MnNbPt2 (P4/mmm)

This crystal was built from NbPt (P4/mmm) by replacing 50% of the Nb by Zn in an ordered pattern, then replacing Zn by Mn.

The geometry is from r2SCAN (our DFT code, 500 eV cutoff) under symmetry constraints. Values from the hybrid HSE06 (our DFT code), PBEsol (our DFT code) and the machine-learned potential PET-OMat-S follow a separate relaxation.

Computing times, on virtual CPUs of a shared AMD EPYC server
Method | k-points | One run
r2SCAN (our DFT code) | 10×10×9 | 64 s on 1 CPU
r2SCAN (VASP) | 10×10×9 | not given
PBEsol (our DFT code) | 10×10×9 | 34 s on 1 CPU
r2SCAN+rVV10 (our DFT code) | 10×10×9 | 35 s on 1 CPU
MS-B86bl (VASP) | 10×10×9 | not given
HSE06 (our DFT code) | 8×8×7 | 66 s on 6 CPUs
PET-OMat-S | n/a | under 1 s on 1 CPU
PBEsol+DMFT (w2dynamics) | 14×14×14 | not given
One run is the wall time to compute the 4-atom cell from scratch, at fixed geometry with those k-points, plus any analysis of its bands, orbitals and charges, which differs between methods. DMFT's k-points and times are for primitive cells, which can have fewer atoms, and one run covers its bands and all the iterations of its loop.

r2SCAN tends to overstate a metal's moments. The formation energy's elemental references include antiferromagnetic fcc Mn. HSE06 tends to make a metal's bands too wide and its moments too large, so a GGA is often nearer to measurement. The density of states is a broadened average over interpolated bands, and can be 20% or more from the value at the Fermi level itself. Bulk MnNbPt2 was computed with parallel spins. At its relaxed geometry under PBEsol, the lower of two antiparallel starts ends about 115 meV per magnetic atom higher, and no other order was tried. That test may not hold for r2SCAN, which finds much larger moments.

Tetragonal, P4/mmm (No. 123), with a = 3.918 Å, c = 3.966 Å
Mn 1a (0, 0, 0)
Nb 1c (1/2, 1/2, 0)
Pt 2e (0, 1/2, 1/2)

At 0 K, r2SCAN finds no imaginary vibration at the zone centre.

Property | r2SCAN | HSE06 | PBEsol | PET-OMat-S
Formation energy (eV/atom) | −0.630 | −0.635 | −0.535 | −0.520
Spin moment per atom (μB) | 0.49 | 0.55 | 0.48 | n/a
Volume per atom (Å³) | 15.22 | 15.53 | 14.61 | 15.15
Bulk modulus (GPa) | n/a | 190 | 244 | 188
Density of states at E_F (states/eV per atom) | 0.32 | 0.35 | 0.34 | n/a
Shear modulus (GPa) | n/a | 92 | 139 | 111

It has no band gap in r2SCAN, and the states at the Fermi level are mainly Nb d, Pt d and Mn d. It has none in HSE06 either. mBEEF in the program VASP has no result, as its relaxation didn't settle in 14 steps. Dynamical mean-field theory (PBEsol+DMFT in w2dynamics; U = 6 eV and J = 0.76 eV on Mn d; U = 3 eV and J = 0.48 eV on Nb d) describes the paramagnet at 600 K. Such results depend on U and J. The paramagnet is a metal whose carriers scatter strongly off the large moments of Mn, so no mass enhancement is given. It has unscreened d moments of up to 2.4 μB.